Relaxed structures: ZnTe

In ZnTe, one Zn atom in 18 was replaced by Na, Ca or Hf. All runs used one cell of 36 atoms, in which the atoms and the lattice relaxed.

Na substituting for Zn in ZnTe (P63mc), 1 in 18, relaxed in r2SCAN:
{"group": "R3m", "cell": {"a": 12.996, "c": 21.442}, "sites": [["Na", "3a", 0, 0, 0.8924], ["Te", "3a", 0, 0, 0.0264], ["Te", "3a", 0, 0, 0.349], ["Te", "3a", 0, 0, 0.6821], ["Te", "9b", 0.2139, 0.4278, 0.51], ["Te", "9b", 0.2212, 0.4424, 0.8514], ["Te", "9b", 0.2222, 0.4443, 0.1817], ["Te", "18c", 0.0023, 0.3354, 0.6811], ["Zn", "3a", 0, 0, 0.2242], ["Zn", "3a", 0, 0, 0.5578], ["Zn", "9b", 0.22, 0.4401, 0.3884], ["Zn", "9b", 0.2219, 0.4437, 0.0572], ["Zn", "9b", 0.2221, 0.1111, 0.061], ["Zn", "18c", 0.0012, 0.3359, 0.2237]]}

Na substituting for Zn in ZnTe (P63mc), 1 in 18, relaxed in PBEsol:
{"group": "R3m", "cell": {"a": 12.89, "c": 21.274}, "sites": [["Na", "3a", 0, 0, 0.8933], ["Te", "3a", 0, 0, 0.0274], ["Te", "3a", 0, 0, 0.349], ["Te", "3a", 0, 0, 0.6819], ["Te", "9b", 0.214, 0.4281, 0.5095], ["Te", "9b", 0.2211, 0.4423, 0.8517], ["Te", "9b", 0.2221, 0.4442, 0.1817], ["Te", "18c", 0.0026, 0.3357, 0.681], ["Zn", "3a", 0, 0, 0.2242], ["Zn", "3a", 0, 0, 0.5576], ["Zn", "9b", 0.2201, 0.4401, 0.3878], ["Zn", "9b", 0.2219, 0.4438, 0.0573], ["Zn", "9b", 0.2219, 0.4439, 0.7281], ["Zn", "18c", 0.0011, 0.336, 0.2238]]}

Na substituting for Zn in ZnTe (P63mc), 1 in 18, relaxed in r2SCAN+D3(BJ):
{"group": "R3m", "cell": {"a": 12.908, "c": 21.32}, "sites": [["Na", "3a", 0, 0, 0.8929], ["Te", "3a", 0, 0, 0.0264], ["Te", "3a", 0, 0, 0.349], ["Te", "3a", 0, 0, 0.6819], ["Te", "9b", 0.2144, 0.4288, 0.5098], ["Te", "9b", 0.2212, 0.4425, 0.8514], ["Te", "9b", 0.2221, 0.4442, 0.1817], ["Te", "18c", 0.0024, 0.3355, 0.681], ["Zn", "3a", 0, 0, 0.2243], ["Zn", "3a", 0, 0, 0.5576], ["Zn", "9b", 0.2202, 0.4404, 0.3882], ["Zn", "9b", 0.2219, 0.4437, 0.0573], ["Zn", "9b", 0.2221, 0.4442, 0.7278], ["Zn", "18c", 0.001, 0.3359, 0.2238]]}

Ca substituting for Zn in ZnTe (P63mc), 1 in 18, relaxed in r2SCAN:
{"group": "R3m", "cell": {"a": 13.054, "c": 21.487}, "sites": [["Ca", "3a", 0, 0, 0.8907], ["Te", "3a", 0, 0, 0.0292], ["Te", "3a", 0, 0, 0.3493], ["Te", "3a", 0, 0, 0.6821], ["Te", "9b", 0.2106, 0.4212, 0.509], ["Te", "9b", 0.2214, 0.4428, 0.8514], ["Te", "9b", 0.2222, 0.4444, 0.1821], ["Te", "18c", 0.0004, 0.3314, 0.0146], ["Zn", "3a", 0, 0, 0.2246], ["Zn", "3a", 0, 0, 0.5575], ["Zn", "9b", 0.2202, 0.4405, 0.3865], ["Zn", "9b", 0.2205, 0.441, 0.728], ["Zn", "9b", 0.2221, 0.4442, 0.0576], ["Zn", "18c", 0.0032, 0.3343, 0.2243]]}

Ca substituting for Zn in ZnTe (P63mc), 1 in 18, relaxed in PBEsol:
{"group": "R3m", "cell": {"a": 12.946, "c": 21.311}, "sites": [["Ca", "3a", 0, 0, 0.891], ["Te", "3a", 0, 0, 0.0297], ["Te", "3a", 0, 0, 0.3493], ["Te", "3a", 0, 0, 0.6819], ["Te", "9b", 0.2106, 0.4212, 0.5086], ["Te", "9b", 0.2214, 0.4428, 0.8515], ["Te", "9b", 0.2221, 0.4443, 0.1822], ["Te", "18c", 0.0005, 0.3313, 0.0147], ["Zn", "3a", 0, 0, 0.2245], ["Zn", "3a", 0, 0, 0.5573], ["Zn", "9b", 0.2203, 0.4407, 0.3861], ["Zn", "9b", 0.2204, 0.4407, 0.728], ["Zn", "9b", 0.2222, 0.4443, 0.0578], ["Zn", "18c", 0.0028, 0.3342, 0.2243]]}

Ca substituting for Zn in ZnTe (P63mc), 1 in 18, relaxed in r2SCAN+D3(BJ):
{"group": "R3m", "cell": {"a": 12.968, "c": 21.366}, "sites": [["Ca", "3a", 0, 0, 0.891], ["Te", "3a", 0, 0, 0.0293], ["Te", "3a", 0, 0, 0.3493], ["Te", "3a", 0, 0, 0.6819], ["Te", "9b", 0.2107, 0.4214, 0.5087], ["Te", "9b", 0.2214, 0.4428, 0.8514], ["Te", "9b", 0.2221, 0.4443, 0.1821], ["Te", "18c", 0.0004, 0.3313, 0.0146], ["Zn", "3a", 0, 0, 0.2247], ["Zn", "3a", 0, 0, 0.5573], ["Zn", "9b", 0.2203, 0.4407, 0.3863], ["Zn", "9b", 0.2204, 0.4408, 0.7281], ["Zn", "9b", 0.2221, 0.4443, 0.0578], ["Zn", "18c", 0.0029, 0.3343, 0.2243]]}

Hf substituting for Zn in ZnTe (P63mc), 1 in 18, spin-polarized, relaxed in r2SCAN:
{"group": "R3m", "cell": {"a": 13.013, "c": 21.395}, "sites": [["Hf", "3a", 0, 0, 0.8879], ["Te", "3a", 0, 0, 0.0203], ["Te", "3a", 0, 0, 0.3491], ["Te", "3a", 0, 0, 0.683], ["Te", "9b", 0.2161, 0.4322, 0.5125], ["Te", "9b", 0.2217, 0.1108, 0.5155], ["Te", "9b", 0.2221, 0.4442, 0.8499], ["Te", "18c", 0.0005, 0.3323, 0.0151], ["Zn", "3a", 0, 0, 0.2245], ["Zn", "3a", 0, 0, 0.5584], ["Zn", "9b", 0.2208, 0.4415, 0.3884], ["Zn", "9b", 0.2214, 0.4429, 0.726], ["Zn", "9b", 0.2222, 0.1111, 0.3909], ["Zn", "18c", 0.0003, 0.336, 0.8911]]}

Hf substituting for Zn in ZnTe (P63mc), 1 in 18, spin-polarized, relaxed in PBEsol:
{"group": "R3m", "cell": {"a": 12.963, "c": 21.154}, "sites": [["Hf", "3a", 0, 0, 0.8878], ["Te", "3a", 0, 0, 0.0195], ["Te", "3a", 0, 0, 0.3492], ["Te", "3a", 0, 0, 0.684], ["Te", "9b", 0.2169, 0.4338, 0.5129], ["Te", "9b", 0.2213, 0.1107, 0.5162], ["Te", "9b", 0.2219, 0.111, 0.1826], ["Te", "18c", 0.0005, 0.3352, 0.6823], ["Zn", "3a", 0, 0, 0.2241], ["Zn", "3a", 0, 0, 0.559], ["Zn", "9b", 0.2205, 0.4409, 0.7249], ["Zn", "9b", 0.221, 0.4419, 0.3874], ["Zn", "9b", 0.2213, 0.1107, 0.3912], ["Zn", "18c", 0.0017, 0.3374, 0.8911]]}

Hf substituting for Zn in ZnTe (P63mc), 1 in 18, spin-polarized, relaxed in r2SCAN+D3(BJ):
{"group": "R3m", "cell": {"a": 12.933, "c": 21.267}, "sites": [["Hf", "3a", 0, 0, 0.8877], ["Te", "3a", 0, 0, 0.0203], ["Te", "3a", 0, 0, 0.3491], ["Te", "3a", 0, 0, 0.683], ["Te", "9b", 0.2158, 0.4316, 0.5124], ["Te", "9b", 0.2216, 0.1108, 0.5155], ["Te", "9b", 0.2222, 0.4443, 0.8498], ["Te", "18c", 0.0006, 0.3323, 0.0151], ["Zn", "3a", 0, 0, 0.2246], ["Zn", "3a", 0, 0, 0.5585], ["Zn", "9b", 0.2208, 0.4415, 0.3884], ["Zn", "9b", 0.2215, 0.443, 0.7259], ["Zn", "9b", 0.2222, 0.1111, 0.391], ["Zn", "18c", 0.0005, 0.3362, 0.8912]]}
